Relaxed structures: Y2Fe17C3

In Y2Fe17C3, every Y atom was replaced by Sc, Dy or Er. Each began in the structure of Y2Fe17C3, and the atoms and the lattice relaxed within its symmetry.

Y2Fe17C3 (R-3m), spin-polarized, relaxed in PBEsol (VASP):
{"group": "R-3m", "cell": {"a": 8.469, "c": 12.271}, "sites": [["C", "9e", 0, 0.5, 0], ["Fe", "6c", 0, 0, 0.0953], ["Fe", "9d", 0, 0.5, 0.5], ["Fe", "18f", 0, 0.2823, 0], ["Fe", "18h", 0.0072, 0.5036, 0.8469], ["Y", "6c", 0, 0, 0.3441]]}
